Relaxed structures: Ba2TaO4

In Ba2TaO4 at 2 GPa, every Ba atom was replaced by Ca, Sr or Pb. Each began in the structure of Ba2TaO4, and the atoms and the lattice relaxed at 2 GPa within its symmetry.

Ba2TaO4 (I4/mmm), at 2 GPa, relaxed in LDA (VASP):
{"group": "I4/mmm", "cell": {"a": 4.019, "c": 13.097}, "sites": [["Ba", "4e", 0, 0, 0.3509], ["O", "4c", 0, 0.5, 0], ["O", "4e", 0, 0, 0.154], ["Ta", "2a", 0, 0, 0]]}

Ba2TaO4 (I4/mmm), at 2 GPa, relaxed in r2SCAN+rVV10 (our DFT code):
{"group": "I4/mmm", "cell": {"a": 4.054, "c": 13.292}, "sites": [["Ba", "4e", 0, 0, 0.3501], ["O", "4c", 0, 0.5, 0], ["O", "4e", 0, 0, 0.1519], ["Ta", "2a", 0, 0, 0]]}

Ba2TaO4 (I4/mmm), at 2 GPa, relaxed in TM (VASP):
{"group": "I4/mmm", "cell": {"a": 4.071, "c": 13.302}, "sites": [["Ba", "4e", 0, 0, 0.3506], ["O", "4c", 0, 0.5, 0], ["O", "4e", 0, 0, 0.1524], ["Ta", "2a", 0, 0, 0]]}

Ba2TaO4 (I4/mmm), at 2 GPa, relaxed in HSE12 (our DFT code):
{"group": "I4/mmm", "cell": {"a": 4.082, "c": 13.175}, "sites": [["Ba", "4e", 0, 0, 0.3527], ["O", "4c", 0, 0.5, 0], ["O", "4e", 0, 0, 0.1513], ["Ta", "2a", 0, 0, 0]]}

Ba2TaO4 (I4/mmm), at 2 GPa, relaxed in optB88-vdW (SIESTA):
{"group": "I4/mmm", "cell": {"a": 4.087, "c": 13.429}, "sites": [["Ba", "4e", 0, 0, 0.3516], ["O", "4c", 0, 0.5, 0], ["O", "4e", 0, 0, 0.1536], ["Ta", "2a", 0, 0, 0]]}

Ca2TaO4 (I4/mmm), at 2 GPa, relaxed in r2SCAN (our DFT code):
{"group": "I4/mmm", "cell": {"a": 3.952, "c": 11.91}, "sites": [["Ca", "4e", 0, 0, 0.3535], ["O", "4c", 0, 0.5, 0], ["O", "4e", 0, 0, 0.1702], ["Ta", "2a", 0, 0, 0]]}

Ca2TaO4 (I4/mmm), at 2 GPa, relaxed in PBEsol (our DFT code):
{"group": "I4/mmm", "cell": {"a": 3.946, "c": 11.827}, "sites": [["Ca", "4e", 0, 0, 0.3538], ["O", "4c", 0, 0.5, 0], ["O", "4e", 0, 0, 0.1708], ["Ta", "2a", 0, 0, 0]]}

Ca2TaO4 (I4/mmm), at 2 GPa, relaxed in LDA (VASP):
{"group": "I4/mmm", "cell": {"a": 3.919, "c": 11.704}, "sites": [["Ca", "4e", 0, 0, 0.3545], ["O", "4c", 0, 0.5, 0], ["O", "4e", 0, 0, 0.1718], ["Ta", "2a", 0, 0, 0]]}

Ca2TaO4 (I4/mmm), at 2 GPa, relaxed in r2SCAN+rVV10 (our DFT code):
{"group": "I4/mmm", "cell": {"a": 3.94, "c": 11.891}, "sites": [["Ca", "4e", 0, 0, 0.3535], ["O", "4c", 0, 0.5, 0], ["O", "4e", 0, 0, 0.1703], ["Ta", "2a", 0, 0, 0]]}

Ca2TaO4 (I4/mmm), at 2 GPa, relaxed in TM (VASP):
{"group": "I4/mmm", "cell": {"a": 3.96, "c": 11.982}, "sites": [["Ca", "4e", 0, 0, 0.3538], ["O", "4c", 0, 0.5, 0], ["O", "4e", 0, 0, 0.1698], ["Ta", "2a", 0, 0, 0]]}

Ca2TaO4 (I4/mmm), at 2 GPa, relaxed in HSE06 (our DFT code):
{"group": "I4/mmm", "cell": {"a": 3.976, "c": 11.779}, "sites": [["Ca", "4e", 0, 0, 0.3555], ["O", "4c", 0, 0.5, 0], ["O", "4e", 0, 0, 0.17], ["Ta", "2a", 0, 0, 0]]}

Ca2TaO4 (I4/mmm), at 2 GPa, relaxed in HSE12 (our DFT code):
{"group": "I4/mmm", "cell": {"a": 3.969, "c": 11.769}, "sites": [["Ca", "4e", 0, 0, 0.3555], ["O", "4c", 0, 0.5, 0], ["O", "4e", 0, 0, 0.1699], ["Ta", "2a", 0, 0, 0]]}

Sr2TaO4 (I4/mmm), at 2 GPa, relaxed in r2SCAN (our DFT code):
{"group": "I4/mmm", "cell": {"a": 3.99, "c": 12.62}, "sites": [["O", "4c", 0, 0.5, 0], ["O", "4e", 0, 0, 0.1627], ["Sr", "4e", 0, 0, 0.3531], ["Ta", "2a", 0, 0, 0]]}

Sr2TaO4 (I4/mmm), at 2 GPa, relaxed in PBEsol (our DFT code):
{"group": "I4/mmm", "cell": {"a": 3.978, "c": 12.514}, "sites": [["O", "4c", 0, 0.5, 0], ["O", "4e", 0, 0, 0.1634], ["Sr", "4e", 0, 0, 0.3534], ["Ta", "2a", 0, 0, 0]]}

Sr2TaO4 (I4/mmm), at 2 GPa, relaxed in LDA (VASP):
{"group": "I4/mmm", "cell": {"a": 3.953, "c": 12.434}, "sites": [["O", "4c", 0, 0.5, 0], ["O", "4e", 0, 0, 0.1636], ["Sr", "4e", 0, 0, 0.3535], ["Ta", "2a", 0, 0, 0]]}

Sr2TaO4 (I4/mmm), at 2 GPa, relaxed in r2SCAN+rVV10 (our DFT code):
{"group": "I4/mmm", "cell": {"a": 3.978, "c": 12.583}, "sites": [["O", "4c", 0, 0.5, 0], ["O", "4e", 0, 0, 0.1629], ["Sr", "4e", 0, 0, 0.3531], ["Ta", "2a", 0, 0, 0]]}

Sr2TaO4 (I4/mmm), at 2 GPa, relaxed in TM (VASP):
{"group": "I4/mmm", "cell": {"a": 3.998, "c": 12.651}, "sites": [["O", "4c", 0, 0.5, 0], ["O", "4e", 0, 0, 0.1627], ["Sr", "4e", 0, 0, 0.3533], ["Ta", "2a", 0, 0, 0]]}

Sr2TaO4 (I4/mmm), at 2 GPa, relaxed in HSE06 (our DFT code):
{"group": "I4/mmm", "cell": {"a": 4.017, "c": 12.444}, "sites": [["O", "4c", 0, 0.5, 0], ["O", "4e", 0, 0, 0.1624], ["Sr", "4e", 0, 0, 0.3553], ["Ta", "2a", 0, 0, 0]]}

Sr2TaO4 (I4/mmm), at 2 GPa, relaxed in HSE12 (our DFT code):
{"group": "I4/mmm", "cell": {"a": 4.009, "c": 12.429}, "sites": [["O", "4c", 0, 0.5, 0], ["O", "4e", 0, 0, 0.1623], ["Sr", "4e", 0, 0, 0.3553], ["Ta", "2a", 0, 0, 0]]}

Pb2TaO4 (I4/mmm), at 2 GPa, relaxed in r2SCAN (our DFT code) (doubtful: two programs disagree under PBEsol):
{"group": "I4/mmm", "cell": {"a": 3.972, "c": 13.304}, "sites": [["O", "4c", 0, 0.5, 0], ["O", "4e", 0, 0, 0.1506], ["Pb", "4e", 0, 0, 0.3366], ["Ta", "2a", 0, 0, 0]]}

Pb2TaO4 (I4/mmm), at 2 GPa, relaxed in PBEsol (our DFT code) (doubtful: two programs disagree under PBEsol):
{"group": "I4/mmm", "cell": {"a": 3.961, "c": 13.184}, "sites": [["O", "4c", 0, 0.5, 0], ["O", "4e", 0, 0, 0.152], ["Pb", "4e", 0, 0, 0.3376], ["Ta", "2a", 0, 0, 0]]}

Pb2TaO4 (I4/mmm), at 2 GPa, relaxed in LDA (VASP):
{"group": "I4/mmm", "cell": {"a": 3.94, "c": 12.961}, "sites": [["O", "4c", 0, 0.5, 0], ["O", "4e", 0, 0, 0.1542], ["Pb", "4e", 0, 0, 0.3398], ["Ta", "2a", 0, 0, 0]]}

Pb2TaO4 (I4/mmm), at 2 GPa, relaxed in r2SCAN+rVV10 (our DFT code):
{"group": "I4/mmm", "cell": {"a": 3.963, "c": 13.222}, "sites": [["O", "4c", 0, 0.5, 0], ["O", "4e", 0, 0, 0.1513], ["Pb", "4e", 0, 0, 0.3371], ["Ta", "2a", 0, 0, 0]]}

Pb2TaO4 (I4/mmm), at 2 GPa, relaxed in TM (VASP):
{"group": "I4/mmm", "cell": {"a": 3.978, "c": 13.248}, "sites": [["O", "4c", 0, 0.5, 0], ["O", "4e", 0, 0, 0.152], ["Pb", "4e", 0, 0, 0.3381], ["Ta", "2a", 0, 0, 0]]}

Pb2TaO4 (I4/mmm), at 2 GPa, relaxed in HSE06 (our DFT code):
{"group": "I4/mmm", "cell": {"a": 3.959, "c": 13.407}, "sites": [["O", "4c", 0, 0.5, 0], ["O", "4e", 0, 0, 0.1485], ["Pb", "4e", 0, 0, 0.3345], ["Ta", "2a", 0, 0, 0]]}

Pb2TaO4 (I4/mmm), at 2 GPa, relaxed in HSE12 (our DFT code):
{"group": "I4/mmm", "cell": {"a": 3.953, "c": 13.388}, "sites": [["O", "4c", 0, 0.5, 0], ["O", "4e", 0, 0, 0.1484], ["Pb", "4e", 0, 0, 0.3343], ["Ta", "2a", 0, 0, 0]]}

Pb2TaO4 (I4/mmm), at 2 GPa, relaxed in optB88-vdW (SIESTA):
{"group": "I4/mmm", "cell": {"a": 3.996, "c": 13.481}, "sites": [["O", "4c", 0, 0.5, 0], ["O", "4e", 0, 0, 0.1498], ["Pb", "4e", 0, 0, 0.3388], ["Ta", "2a", 0, 0, 0]]}
